Relaxed structures: Zr2WAu

Superlattices of Zr2WAu and Zr2TaAu were built with (110) interfaces. Each has n planes of W and then n of Ta, and n was varied. Each stands free: its atoms and lattice relaxed, so the two kinds of layer share one in-plane lattice. The two pure crystals are given unstrained, in the same structure.

Zr2WAu (P4/mmm), relaxed in rev-vdW-DF2 (VASP):
{"group": "P4/mmm", "cell": {"a": 3.393, "c": 6.642}, "sites": [["Au", "1d", 0.5, 0.5, 0.5], ["W", "1c", 0.5, 0.5, 0], ["Zr", "2g", 0, 0, 0.2354]]}

Zr4TaWAu2 (P4/mmm), 1 + 1 superlattice, relaxed in PBEsol (GPAW):
{"group": "P4/mmm", "cell": {"a": 4.79, "c": 6.643}, "sites": [["Au", "1b", 0, 0, 0.5], ["Au", "1d", 0.5, 0.5, 0.5], ["Ta", "1c", 0.5, 0.5, 0], ["W", "1a", 0, 0, 0], ["Zr", "4i", 0, 0.5, 0.2401]]}

Zr4TaWAu2 (P4/mmm), 1 + 1 superlattice, relaxed in rev-vdW-DF2 (VASP):
{"group": "P4/mmm", "cell": {"a": 4.816, "c": 6.7}, "sites": [["Au", "1b", 0, 0, 0.5], ["Au", "1d", 0.5, 0.5, 0.5], ["Ta", "1c", 0.5, 0.5, 0], ["W", "1a", 0, 0, 0], ["Zr", "4i", 0, 0.5, 0.2395]]}

Zr4TaWAu2 (Pmma), 2 + 2 superlattice, relaxed in PBEsol (GPAW):
{"group": "Pmma", "cell": {"a": 4.792, "b": 6.647, "c": 9.584}, "sites": [["Au", "2f", 0.25, 0.5, 0.1213], ["Au", "2f", 0.25, 0.5, 0.6246], ["Ta", "2e", 0.25, 0, 0.6198], ["W", "2e", 0.25, 0, 0.1258], ["Zr", "4k", 0.25, 0.2372, 0.8778], ["Zr", "4k", 0.25, 0.2436, 0.3701]]}

Zr2TaAu (P4/mmm), relaxed in PBEsol (GPAW):
{"group": "P4/mmm", "cell": {"a": 3.39, "c": 6.764}, "sites": [["Au", "1d", 0.5, 0.5, 0.5], ["Ta", "1c", 0.5, 0.5, 0], ["Zr", "2g", 0, 0, 0.2453]]}

Zr2TaAu (P4/mmm), relaxed in rev-vdW-DF2 (VASP):
{"group": "P4/mmm", "cell": {"a": 3.406, "c": 6.833}, "sites": [["Au", "1d", 0.5, 0.5, 0.5], ["Ta", "1c", 0.5, 0.5, 0], ["Zr", "2g", 0, 0, 0.2449]]}
